Relaxed structures: Bi3SbSeTe5

In Bi3SbSeTe5, one Sb atom in 4 was replaced by Ge, Hg or Pb. All runs used one cell of 40 atoms, in which the atoms and the lattice relaxed.

Bi3SbSeTe5 (P1), relaxed in r2SCAN+rVV10:
40
Lattice="-0.8897 8.6553 7.4348 -0.9011 -8.6621 7.4413 9.5153 2.1677 7.395" pbc="T T T"
Bi 1.495 -0.003 5.2
Bi 1.498 4.326 5.199
Te 3.002 -2.167 6.687
Te 3.005 2.163 6.686
Se 5.866 0.003 8.141
Se 5.868 4.332 8.139
Bi 0.876 -6.498 8.92
Bi 0.879 -2.169 8.918
Bi 0.882 2.16 8.916
Bi 0.884 6.49 8.915
Bi 7.212 -2.164 9.587
Bi 7.214 2.165 9.585
Te 2.541 -4.335 10.316
Te 2.544 -0.006 10.314
Te 2.547 4.324 10.313
Te 2.55 8.653 10.311
Te 8.986 0.003 11.126
Te 8.989 4.333 11.124
Te 5.172 -6.492 11.98
Te 5.174 -2.163 11.978
Te 5.177 2.166 11.977
Te 5.18 6.496 11.975
Bi 0.6 -0.006 12.638
Bi 0.603 4.323 12.637
Sb 6.634 -4.328 13.424
Sb 6.637 0.001 13.423
Sb 6.64 4.33 13.421
Sb 6.642 8.66 13.42
Te 2.107 -2.17 14.125
Te 2.11 2.159 14.124
Te 8.563 -6.495 14.792
Te 8.566 -2.166 14.79
Te 8.569 2.163 14.788
Te 8.572 6.493 14.787
Se 4.97 0 15.579
Se 4.973 4.329 15.577
Bi 6.316 -2.168 17.025
Bi 6.319 2.162 17.023
Te 8.091 0 18.564
Te 8.094 4.329 18.562

Bi3SbSeTe5 (P1), relaxed in rVV10:
40
Lattice="-0.9009 8.8506 7.6005 -0.9122 -8.8572 7.6068 9.3978 2.2168 7.5313" pbc="T T T"
Bi 1.511 -0.002 5.318
Bi 1.514 4.425 5.316
Te 3.048 -2.215 6.833
Te 3.05 2.212 6.831
Se 5.673 0.004 8.309
Se 5.676 4.431 8.307
Bi 0.901 -6.644 9.117
Bi 0.903 -2.217 9.115
Bi 0.906 2.21 9.114
Bi 0.909 6.637 9.112
Bi 7.05 -2.213 9.772
Bi 7.053 2.214 9.77
Te 2.582 -4.434 10.537
Te 2.585 -0.007 10.536
Te 2.588 4.42 10.534
Te 2.591 8.847 10.533
Te 8.859 0.004 11.346
Te 8.862 4.431 11.344
Te 5.004 -6.639 12.211
Te 5.007 -2.212 12.209
Te 5.009 2.215 12.208
Te 5.012 6.642 12.206
Bi 0.604 -0.005 12.921
Bi 0.607 4.422 12.92
Sb 6.488 -4.426 13.697
Sb 6.491 0.001 13.695
Sb 6.494 4.427 13.693
Sb 6.497 8.854 13.692
Te 2.141 -2.218 14.437
Te 2.144 2.209 14.435
Te 8.445 -2.216 15.091
Te 8.448 2.211 15.09
Te 8.451 6.638 15.088
Se 4.767 0.001 15.913
Se 4.77 4.428 15.911
Bi 6.144 -2.216 17.376
Bi 6.147 2.211 17.374
Te 7.952 0.001 18.95
Te 7.955 4.428 18.948
Te 7.541 2.208 22.693

Ge substituting for Sb in Bi3SbSeTe5 (P1), 1 in 4, relaxed in r2SCAN+rVV10:
40
Lattice="-0.907 8.5894 7.4101 -0.915 -8.601 7.4227 9.4763 2.1478 7.3496" pbc="T T T"
Bi 1.495 -0.009 5.203
Bi 1.501 4.288 5.179
Te 3.003 -2.147 6.692
Te 3.003 2.148 6.688
Se 5.851 -0.007 8.009
Se 5.821 4.289 8.071
Bi 0.824 -6.482 8.88
Bi 0.84 -2.158 8.935
Bi 0.84 2.179 8.882
Bi 0.875 6.442 8.89
Bi 7.167 -2.132 9.485
Bi 7.171 2.119 9.482
Te 2.536 -4.326 10.306
Te 2.536 0.002 10.302
Te 2.549 4.302 10.31
Te 2.543 8.594 10.297
Te 8.941 -0.001 11.071
Te 8.939 4.288 11.065
Te 5.104 -2.167 11.896
Te 5.113 2.152 11.894
Te 5.162 6.523 11.949
Te 5.154 -6.541 11.959
Bi 0.585 0.001 12.599
Bi 0.587 4.3 12.617
Sb 6.563 -4.337 13.348
Sb 6.566 -0.01 13.342
Sb 6.573 4.322 13.342
Ge 6.513 8.585 13.378
Te 2.091 -2.154 14.099
Te 2.09 2.144 14.105
Te 8.507 -2.16 14.722
Te 8.515 2.143 14.724
Te 8.512 6.469 14.7
Te 8.513 10.698 14.694
Se 4.909 -0.008 15.498
Se 4.911 4.292 15.486
Bi 6.263 -2.146 16.977
Bi 6.268 2.125 16.973
Te 8.035 -0.008 18.504
Te 8.029 4.298 18.483

Ge substituting for Sb in Bi3SbSeTe5 (P1), 1 in 4, relaxed in rVV10:
40
Lattice="-0.9181 8.7828 7.569 -0.9194 -8.7972 7.5856 9.4102 2.1911 7.4907" pbc="T T T"
Bi 1.515 -0.009 5.319
Bi 1.522 4.384 5.287
Te 3.053 -2.196 6.835
Te 3.054 2.196 6.825
Se 5.712 -0.013 8.195
Se 5.676 4.38 8.246
Bi 0.858 -6.627 9.07
Bi 0.863 -2.21 9.125
Bi 0.871 2.228 9.073
Bi 0.902 6.588 9.075
Bi 7.06 -2.185 9.68
Bi 7.062 2.159 9.677
Te 2.588 -4.422 10.514
Te 2.585 -0.001 10.511
Te 2.596 4.4 10.519
Te 2.586 8.788 10.508
Te 8.869 -0.008 11.294
Te 8.868 4.38 11.287
Te 4.99 -2.22 12.13
Te 4.997 2.189 12.129
Te 5.036 -6.684 12.192
Te 5.04 6.65 12.179
Bi 0.6 -0.001 12.868
Bi 0.602 4.397 12.892
Sb 6.461 -4.438 13.623
Sb 6.469 -0.015 13.623
Sb 6.471 4.41 13.617
Ge 6.422 8.774 13.651
Te 2.135 -2.206 14.395
Te 2.134 2.19 14.402
Te 8.447 -2.215 15.025
Te 8.449 2.184 15.026
Te 8.449 6.604 15
Se 4.759 -0.016 15.836
Se 4.759 4.383 15.823
Bi 6.143 -2.206 17.332
Bi 6.147 2.168 17.329
Te 7.954 -0.016 18.889
Te 7.949 4.386 18.866
Te 7.527 2.14 22.581

Hg substituting for Sb in Bi3SbSeTe5 (P1), 1 in 4, relaxed in r2SCAN+rVV10:
40
Lattice="-0.9075 8.6341 7.4284 -0.9118 -8.6441 7.4395 9.503 2.1573 7.3721" pbc="T T T"
Bi 1.551 -0.016 5.216
Bi 1.524 4.316 5.181
Te 3.039 -2.161 6.708
Te 3.026 2.167 6.691
Te -0.898 -4.321 7.386
Se 5.898 4.314 8.1
Se 5.74 0.001 8.384
Bi 0.84 -6.553 8.884
Bi 0.817 2.221 8.865
Bi 0.894 6.473 8.892
Bi 0.852 -2.149 8.995
Bi 7.23 -2.145 9.543
Bi 7.245 2.132 9.545
Te 2.526 -4.313 10.305
Te 2.52 0.026 10.338
Te 2.54 4.28 10.282
Te 2.58 8.623 10.31
Te 9.008 -0.005 11.107
Te 9.024 4.322 11.115
Te 5.161 6.299 11.827
Te 5.154 -6.321 11.857
Te 5.175 -2.166 11.963
Te 5.192 2.141 11.974
Bi 0.596 0.004 12.624
Bi 0.639 4.325 12.648
Hg 5.628 8.619 13.305
Sb 6.644 -4.314 13.409
Sb 6.634 -0.015 13.407
Sb 6.659 4.304 13.398
Te 2.111 -2.161 14.126
Te 2.11 2.144 14.133
Te 8.573 2.129 14.74
Te 8.535 6.522 14.727
Te 8.535 10.751 14.739
Se 4.983 -0.018 15.549
Se 4.984 4.317 15.528
Bi 6.366 -2.171 17.011
Bi 6.36 2.151 17.002
Te 8.107 4.308 18.536
Te 8.084 -0.003 18.56

Hg substituting for Sb in Bi3SbSeTe5 (P1), 1 in 4, relaxed in rVV10:
40
Lattice="-0.9238 8.8205 7.5952 -0.9276 -8.8325 7.6087 9.3901 2.2029 7.5042" pbc="T T T"
Bi 1.558 -0.017 5.337
Bi 1.523 4.41 5.297
Te 3.059 2.216 6.837
Te 3.071 -2.209 6.856
Te -0.912 -4.419 7.552
Se 5.7 4.405 8.263
Se 5.566 0.002 8.519
Bi 0.853 -6.701 9.082
Bi 0.834 2.272 9.062
Bi 0.904 6.616 9.092
Bi 0.852 -2.197 9.19
Bi 7.058 -2.189 9.734
Bi 7.075 2.173 9.737
Te 2.556 -4.419 10.526
Te 2.577 4.374 10.512
Te 2.608 8.808 10.532
Te 2.542 0.024 10.557
Te 8.877 -0.009 11.322
Te 8.895 4.412 11.326
Te 4.998 -6.5 12.109
Te 5.004 6.484 12.082
Te 4.994 -2.22 12.182
Te 5.02 2.189 12.2
Bi 0.58 0 12.908
Bi 0.63 4.417 12.937
Hg 5.765 8.811 13.619
Sb 6.484 -4.413 13.675
Sb 6.479 -0.018 13.685
Sb 6.5 4.407 13.661
Te 2.127 -2.211 14.438
Te 2.128 2.183 14.446
Te 8.449 2.173 15.04
Te 8.405 6.669 15.02
Te 8.4 10.966 15.031
Se 4.77 -0.019 15.883
Se 4.773 4.409 15.855
Bi 6.174 -2.226 17.361
Bi 6.171 2.204 17.353
Te 7.941 -0.005 18.933
Te 7.957 4.402 18.916

Pb substituting for Sb in Bi3SbSeTe5 (P1), 1 in 4, relaxed in r2SCAN+rVV10:
40
Lattice="-0.9003 8.6407 7.442 -0.9051 -8.6509 7.4532 9.5093 2.1591 7.3943" pbc="T T T"
Bi 1.519 0.004 5.218
Bi 1.474 4.325 5.201
Te 3.029 -2.16 6.691
Te 3.014 2.168 6.694
Se 5.862 4.302 8.1
Se 5.759 -0.004 8.319
Bi 0.887 -6.488 8.947
Bi 0.886 -2.157 8.93
Bi 0.885 2.152 8.939
Bi 0.883 6.478 8.922
Bi 7.176 -2.118 9.588
Bi 7.181 2.104 9.588
Te 2.54 -4.295 10.347
Te 2.544 4.293 10.333
Te 2.57 8.64 10.34
Te 2.548 -0.012 10.374
Te 8.976 -0.003 11.136
Te 9.002 4.323 11.131
Te 5.114 -6.354 11.879
Te 5.121 6.335 11.865
Te 5.154 -2.149 12.004
Te 5.159 2.129 12.001
Bi 0.564 -0.004 12.654
Bi 0.605 4.31 12.668
Sb 6.593 -4.327 13.394
Sb 6.605 4.309 13.39
Pb 6.591 8.636 13.393
Sb 6.642 -0.009 13.461
Te 2.084 -2.165 14.155
Te 2.102 2.151 14.15
Te 8.579 -6.475 14.843
Te 8.586 -2.172 14.8
Te 8.569 2.153 14.781
Te 8.583 6.451 14.824
Se 4.957 4.33 15.546
Se 4.967 -0.013 15.592
Bi 6.3 -2.212 17.033
Bi 6.301 2.188 17.028
Te 8.102 -0.006 18.541
Te 8.098 4.312 18.573

Pb substituting for Sb in Bi3SbSeTe5 (P1), 1 in 4, relaxed in rVV10:
40
Lattice="-0.9048 8.8328 7.6158 -0.9134 -8.8371 7.6198 9.4229 2.2116 7.5454" pbc="T T T"
Bi 1.536 0.003 5.335
Bi 1.499 4.419 5.323
Te 3.073 -2.207 6.841
Te 3.064 2.21 6.846
Se 5.699 4.406 8.291
Se 5.61 0.005 8.483
Bi 0.914 -6.623 9.143
Bi 0.907 -2.2 9.132
Bi 0.917 2.195 9.141
Bi 0.912 6.624 9.128
Bi 7.052 -2.166 9.789
Bi 7.056 2.171 9.792
Te 2.587 -4.393 10.565
Te 2.597 -0.016 10.601
Te 2.594 4.394 10.557
Te 2.611 8.833 10.564
Te 8.886 0.003 11.372
Te 8.905 4.425 11.369
Te 4.987 -6.511 12.145
Te 4.992 6.512 12.133
Te 5.018 -2.191 12.245
Te 5.023 2.198 12.243
Bi 0.58 -0.004 12.946
Bi 0.618 4.411 12.958
Sb 6.483 -4.415 13.686
Sb 6.52 -0.001 13.742
Sb 6.497 4.418 13.686
Pb 6.49 8.834 13.701
Te 2.131 -2.213 14.472
Te 2.145 2.2 14.471
Te 8.495 -2.207 15.116
Te 8.482 2.213 15.102
Te 8.503 6.598 15.147
Te 8.493 -6.611 15.161
Se 4.793 0 15.943
Se 4.79 4.436 15.908
Bi 6.158 -2.243 17.4
Bi 6.161 2.239 17.396
Te 8.002 0.001 18.945
Te 7.995 4.413 18.983
